Relaxed structures: MgTaNbO6

Films of MgTaNbO6 were cut with (001), (100) or (101) faces. Each has the bulk's composition, and bare surfaces. The in-plane lattice was held at the bulk's, and all atoms relaxed.

The (001) surface of MgTaNbO6 (P-421m), 9.2 Å film, relaxed in PBEsol:
18
Lattice="4.727 0 0 0 4.727 0 0 0 20.8014" pbc="T T F"
O 3.578 1.214 6.187
O 1.149 3.513 6.187
Ta 2.364 0 6.862
Mg 0 2.364 7.347
O 1.416 0.947 8.179
O 3.311 3.78 8.179
O 3.753 1.389 9.686
O 0.974 3.338 9.686
Nb 2.364 0 9.855
Nb 0 2.364 10.946
O 1.389 0.974 11.115
O 3.338 3.753 11.115
O 3.78 1.416 12.622
O 0.947 3.311 12.622
Mg 2.364 0 13.454
Ta 0 2.364 13.939
O 1.214 1.149 14.614
O 3.513 3.578 14.614

The (101) surface of MgTaNbO6 (P-421m), 8.4 Å film, relaxed in PBEsol:
36
Lattice="10.3123 0 0 0 4.727 0 0 0 20.3815" pbc="T T F"
O 5.004 3.177 6.421
O 10.16 3.925 6.405
O 7.519 0.397 6.511
O 2.353 1.974 6.504
Mg 1.197 0.525 7.068
Mg 6.336 1.842 7.073
Ta 3.603 2.805 7.509
Nb 8.766 4.276 7.484
O 7.832 2.685 8.14
O 9.897 1.005 8.226
O 4.736 1.358 8.24
O 2.676 4.406 8.15
O 10.12 3.363 9.401
O 4.957 3.725 9.424
O 7.666 0.293 9.453
O 2.526 2.08 9.454
Ta 3.722 0.538 9.694
Nb 8.867 1.804 9.666
Ta 1.174 2.902 10.687
Nb 6.341 4.167 10.716
O 7.541 2.657 10.929
O 2.37 4.444 10.927
O 5.088 0.999 10.98
O 10.251 1.361 10.957
O 0.16 3.722 12.142
O 7.376 0.322 12.241
O 2.219 2.043 12.231
O 5.31 3.368 12.155
Ta 1.292 0.442 12.873
Nb 6.442 1.913 12.898
Mg 3.699 2.889 13.314
Mg 8.872 4.205 13.308
O 7.688 2.761 13.871
O 2.542 4.338 13.877
O 10.203 0.814 13.961
O 5.047 1.562 13.976
